Relaxed structures: In3PAsSb

The amount of S in In3PAsSb was varied, by putting it in place of one Sb atom in cells of 36 and 24 atoms. In each cell the atoms and the lattice relaxed.

In3PAsSb (Cm), relaxed in LDA (CP2K):
{"group": "Cm", "cell": {"a": 14.342, "b": 4.323, "c": 6.108, "beta": 115.2}, "sites": [["As", "2a", 0.1646, 0, 0.4143], ["In", "2a", 0.0077, 0, 0.9878], ["In", "2a", 0.1548, 0.5, 0.6489], ["In", "2a", 0.3375, 0, 0.3643], ["P", "2a", 0.0017, 0.5, 0.7539], ["Sb", "2a", 0.3337, 0.5, 0.0809]]}

S substituting for Sb in In3PAsSb (Cm), 16.7% S, relaxed in r2SCAN (VASP):
36
Lattice="-4.6138 -6.5306 -5.6039 -4.6138 6.5306 -5.6039 5.2503 0 -11.1891" pbc="T T T"
In -3.297 -2.094 -18.775
In -3.297 2.094 -18.775
S -3.983 0 -17.265
In 0.505 -2.201 -16.689
In 0.505 2.201 -16.689
P -0.021 -4.393 -15.362
P -0.087 0 -15.446
P -0.021 4.393 -15.362
In -2.596 0 -14.921
In -2.521 -4.357 -14.838
In -2.521 4.357 -14.838
As -3.305 -2.168 -13.571
As -3.305 2.168 -13.571
In 1.284 0 -13.266
Sb 0.625 -2.203 -11.643
Sb -6.599 0 -11.646
Sb 0.625 2.203 -11.643
In -2.154 -2.155 -11.167
In -2.154 2.155 -11.167
In 5.103 0 -11.134
P -2.636 -4.35 -9.845
P -2.644 0 -9.814
P -2.636 4.35 -9.845
In -5.154 -4.358 -9.241
In -5.136 0 -9.217
In -5.154 4.358 -9.241
As -5.906 -2.166 -7.882
As 1.383 0 -7.905
As -5.906 2.166 -7.882
In -1.318 -4.355 -7.649
In -1.274 0 -7.634
In -1.318 4.355 -7.649
Sb -1.986 -2.179 -6.051
Sb -1.986 2.179 -6.051
In 2.545 0 -5.537
As -1.316 0 -2.321

S substituting for Sb in In3PAsSb (Cm), 16.7% S, relaxed in PBE (Quantum ESPRESSO):
36
Lattice="-4.6561 -6.6191 -5.6505 -4.6561 6.6191 -5.6505 5.3284 0 -11.307" pbc="T T T"
In -3.307 -2.125 -18.944
In -3.307 2.125 -18.944
S -4 0 -17.43
In 0.542 -2.231 -16.846
In 0.542 2.231 -16.846
P -0.059 0 -15.601
P 0.008 -4.453 -15.515
P 0.008 4.453 -15.515
In -2.594 0 -15.061
In -2.514 -4.415 -14.975
In -2.514 4.415 -14.975
As -3.321 -2.198 -13.702
As -3.321 2.198 -13.702
In 1.317 0 -13.396
Sb 0.651 -2.229 -11.756
Sb -6.653 0 -11.754
Sb 0.651 2.229 -11.756
In -2.157 -2.182 -11.268
In -2.157 2.182 -11.268
In 5.182 0 -11.245
P -2.651 -4.407 -9.941
P -2.657 0 -9.904
P -2.651 4.407 -9.941
In -5.194 -4.418 -9.322
In -5.175 0 -9.297
In -5.194 4.418 -9.322
As -5.959 -2.195 -7.951
As 1.406 0 -7.995
As -5.959 2.195 -7.951
In -1.323 -4.414 -7.721
In -1.281 0 -7.699
In -1.323 4.414 -7.721
Sb -2 -2.211 -6.111
Sb -2 2.211 -6.111
In 2.579 0 -5.594
As -1.33 0 -2.345

S substituting for Sb in In3PAsSb (Cm), 16.7% S, relaxed in LDA (CP2K):
36
Lattice="-4.533 -6.4813 -5.4986 -4.533 6.4813 -5.4986 5.2171 0 -11.0274" pbc="T T T"
In -3.191 -2.073 -18.446
In -3.191 2.073 -18.446
S -3.878 0 -16.98
In 0.56 -2.186 -16.41
In 0.56 2.186 -16.41
P -0.035 0 -15.21
P 0.034 -4.363 -15.123
P 0.034 4.363 -15.123
In -2.512 0 -14.675
In -2.434 -4.326 -14.588
In -2.434 4.326 -14.588
As -3.218 -2.152 -13.356
As -3.218 2.152 -13.356
In 1.301 0 -13.046
Sb 0.651 -2.188 -11.464
Sb 0.651 2.188 -11.464
Sb -6.472 0 -11.448
In -2.087 -2.135 -10.978
In 5.076 0 -10.969
In -2.087 2.135 -10.978
P -2.569 -4.314 -9.691
P -2.569 4.314 -9.691
P -2.571 0 -9.649
In -5.052 -4.325 -9.069
In -5.052 4.325 -9.069
In -5.034 0 -9.048
As 1.389 0 -7.791
As -5.799 -2.148 -7.742
As -5.799 2.148 -7.742
In -1.277 -4.319 -7.515
In -1.23 0 -7.488
In -1.277 4.319 -7.515
Sb -1.941 -2.164 -5.952
Sb -1.941 2.164 -5.952
In 2.544 0 -5.449
As -1.299 0 -2.29

S substituting for Sb in In3PAsSb (Cm), 25% S, relaxed in r2SCAN (VASP):
24
Lattice="2.6313 4.3523 -5.5788 2.6313 -4.3523 -5.5788 -11.8316 -4.3523 -5.5743" pbc="T T T"
As -3.304 -2.197 -13.48
In -5.918 -2.246 -13.111
S -6.588 -4.352 -11.617
Sb 0.657 -2.176 -11.621
In -2.112 -2.165 -11.104
In 5.084 0 -11.107
In -9.236 -4.352 -11.04
P -2.745 -4.352 -9.848
P -2.607 0 -9.773
P -9.828 -6.547 -9.744
P -9.828 -2.158 -9.744
In -5.25 -4.352 -9.258
In 2.12 -2.193 -9.209
In -5.093 0 -9.188
As -5.935 -2.156 -7.901
As 1.453 0 -7.862
In -1.354 -4.352 -7.669
In -1.21 0 -7.607
In -8.549 -2.107 -7.532
Sb -9.23 -4.352 -5.995
Sb -1.974 -2.176 -6.043
In -4.743 -2.187 -5.525
In -0.512 -2.16 -3.631
As -1.326 0 -2.329

S substituting for Sb in In3PAsSb (Cm), 25% S, relaxed in PBE (Quantum ESPRESSO):
24
Lattice="2.6583 4.4041 -5.6434 2.6583 -4.4041 -5.6434 -11.9671 -4.4041 -5.6456" pbc="T T T"
As -3.345 -2.224 -13.639
In -5.994 -2.27 -13.27
S -6.665 -4.404 -11.763
Sb 0.66 -2.202 -11.755
In -9.345 -4.404 -11.181
In -2.141 -2.19 -11.232
In 5.137 0 -11.232
P -2.776 -4.404 -9.963
P -9.941 -6.624 -9.865
P -9.941 -2.184 -9.865
P -2.64 0 -9.888
In -5.313 -4.404 -9.378
In 2.144 -2.221 -9.317
In -5.152 0 -9.3
As -6.003 -2.18 -7.996
As 1.459 0 -7.96
In -1.38 -4.404 -7.756
In -1.238 0 -7.694
In -8.652 -2.134 -7.626
Sb -9.337 -4.404 -6.067
Sb -1.998 -2.202 -6.111
In -4.799 -2.214 -5.589
In -0.514 -2.183 -3.674
As -1.344 0 -2.355

S substituting for Sb in In3PAsSb (Cm), 25% S, relaxed in LDA (CP2K):
24
Lattice="2.598 4.3008 -5.5065 2.598 -4.3008 -5.5065 -11.6863 -4.3008 -5.5043" pbc="T T T"
As -3.265 -2.171 -13.308
In -5.851 -2.221 -12.934
S -6.51 -4.301 -11.467
Sb 0.648 -2.15 -11.471
In -2.084 -2.138 -10.962
In 5.019 0 -10.965
In -9.11 -4.301 -10.897
P -2.717 -4.301 -9.728
P -9.705 -6.468 -9.622
P -9.705 -2.133 -9.622
P -2.568 0 -9.644
In -5.197 -4.301 -9.15
In 2.094 -2.169 -9.093
In -5.028 0 -9.073
As -5.863 -2.13 -7.802
As 1.438 0 -7.76
In -1.351 -4.301 -7.57
In -1.192 0 -7.5
In -8.449 -2.079 -7.427
Sb -1.95 -2.15 -5.964
Sb -9.12 -4.301 -5.915
In -4.682 -2.163 -5.455
In -0.504 -2.132 -3.586
As -1.32 0 -2.302
